Sc5CuSe6S2 (R3m)

This crystal was modelled from Sc5CuS8 (F-43m) by replacing 75% of the S by Se in an ordered pattern.

How was it computed?
VASP relaxed the cell in HSE06, with PBE PAW potentials (S, Sc_sv, Cu, Se), a 500 eV cutoff, Gaussian smearing of 0.02 eV, 25% exact exchange screened at 0.2 1/Å, and energies, forces and stresses corrected to twice the k-points along each axis by r2SCAN's change. A copy was also relaxed with r2SCAN (VASP).

Computing times, on virtual CPUs of a shared Intel Xeon server
Method | k-points | One run
HSE06 (VASP) | 2×2×2 | 4.8 min on 16 CPUs
r2SCAN (VASP) | 4×4×4 | 3.7 min on 8 CPUs
mBEEF (VASP) | 4×4×4 | 17 min on 2 CPUs
mBJ (VASP) | 4×4×4 | 29 min on 2 CPUs
B1WC (VASP) | 2×2×2 | 5.9 min on 8 CPUs
One run is the wall time to compute the 14-atom cell from scratch, at fixed geometry with those k-points, plus any analysis of its bands, orbitals and charges, which differs between methods. Semilocal runs correct the energies, forces and stresses of HSE06 (VASP) and B1WC (VASP) for a coarse k-mesh, and a single run's time leaves them out.

The formation energy's elemental references include the S8 molecule. The HSE06 k-mesh is coarse, which can put its gap about 0.05 eV off.

Where are the atoms?
The crystal is trigonal (R3m). Its primitive cell in fractional coordinates:
a, b, c = 7.768, 7.747, 7.747 Å; α, β, γ = 60°, 60.09°, 60.09°
Se 0.6201 0.1421 0.6189
Se 0.6201 0.6189 0.1421
Se 0.6201 0.6189 0.6189
Se 0.1259 0.619 0.1275
Se 0.1259 0.1275 0.619
Se 0.1259 0.1275 0.1275
S 0.172 0.6093 0.6093
S 0.593 0.1357 0.1357
Sc 0.7851 0.7383 0.7383
Sc 0.3701 0.8923 0.3688
Sc 0.3701 0.3688 0.8923
Sc 0.3701 0.3688 0.3688
Sc 0.8906 0.3698 0.3698
Cu 0.961 0.013 0.013

What does the calculation predict?
Band gap (eV): HSE06 gives 2.00, r2SCAN gives 1.18
Formation energy (eV/atom): HSE06 gives −1.786, r2SCAN gives −1.792
Volume per atom (Å³): HSE06 gives 23.58, r2SCAN gives 23.51

In HSE06 the gap is direct; the valence edge is mainly Se p and Cu d; the conduction edge is mainly Sc d.

What is known of its stability?
At 0 K, the machine-learned potential PET-MAD-S 1.6 finds no imaginary vibration at the zone centre. Its HSE06 energy of mixing from Sc5CuS8 and Sc5CuSe8 in the F-43m structure is +4 meV/atom.